Relaxed structures: CaRuO3

In CaRuO3, every Ru atom was replaced by Ta, Os or Ir. Each began in the structure of CaRuO3, and the atoms and the lattice relaxed within its symmetry.

CaTaO3 (I4/mcm), held on the lattice of CaRuO3, relaxed in PBE (VASP):
{"group": "I4/mcm", "cell": {"a": 5.434, "c": 7.937}, "sites": [["Ca", "4b", 0, 0.5, 0.25], ["O", "4a", 0, 0, 0.25], ["O", "8h", 0.1813, 0.3187, 0.5], ["Ta", "4c", 0, 0, 0]]}
